Computed properties of FeV2TeO5 (Cm)

This crystal was built from FeNb2S6 (C2/m) by replacing 16.7% of the S by Te in an ordered pattern, then replacing Nb by V, then replacing S by O.

rVV10: plane-wave DFT (our DFT code), gave the structure
HSE06: hybrid DFT (our DFT code), at the rVV10 geometry

Computing times, on virtual CPUs of a shared AMD EPYC server
Method | k-points | One run
rVV10 (our DFT code) | 12×12×12 | 3 min on 4 CPUs
r2SCAN+rVV10 (VASP) | 12×12×12 | not given
HISS (our DFT code) | 7×7×7 | 2.7 min on 8 CPUs
HSE06 (our DFT code) | 7×7×7 | 1.9 min on 8 CPUs
One run is the wall time to compute the 9-atom cell from scratch, at fixed geometry with those k-points, plus any analysis of its bands, orbitals and charges, which differs between methods.

An atom moved by 1.4 Å as the cell relaxed, so its bonds may not be those that it was built with. The cell's proportions changed by 84% as it relaxed. A machine-learned potential finds that this structure, once disturbed, distorts and gains at least 102 meV per atom. The density of states is a broadened average over interpolated bands, and can be 20% or more from the value at the Fermi level itself. Bulk FeV2TeO5 was computed with parallel spins. At its relaxed geometry under rVV10, the lower of two antiparallel starts ends within 15 meV per magnetic atom, so the true order is left open. The geometry comes from the rVV10 functional, which tends to make lattice constants too large, by up to about 3%.

Property | Method and value
Formation energy (eV/atom) | rVV10 gives −1.670
Spin moment per atom (μB) | rVV10 gives 0.42, HSE06 gives 0.60
Volume per atom (Å³) | rVV10 gives 11.74
Density of states at E_F (states/eV per atom) | rVV10 gives 0.62

It has no band gap in rVV10, and the states at the Fermi level are mainly V d and Fe d. PBEsol+DMFT in the program w2dynamics has no result, as it moved more charge than its fixed density allows.

data_FeV2TeO5
_symmetry_space_group_name_H-M 'Cm'
_symmetry_Int_Tables_number 8
_cell_length_a 13.169
_cell_length_b 2.894
_cell_length_c 5.892
_cell_angle_alpha 90
_cell_angle_beta 109.74
_cell_angle_gamma 90
loop_
_atom_site_label
_atom_site_fract_x
_atom_site_fract_y
_atom_site_fract_z
Te1 0.0455 0 0.5098
O1 0.9301 0 0.7098
O2 0.1287 0 0.0716
O3 0.8163 0 0.9481
O4 0.3294 0 0.3478
O5 0.7152 0 0.5008
Fe1 0.9789 0 0.0552
V1 0.3212 0 0.6813
V2 0.7346 0 0.1755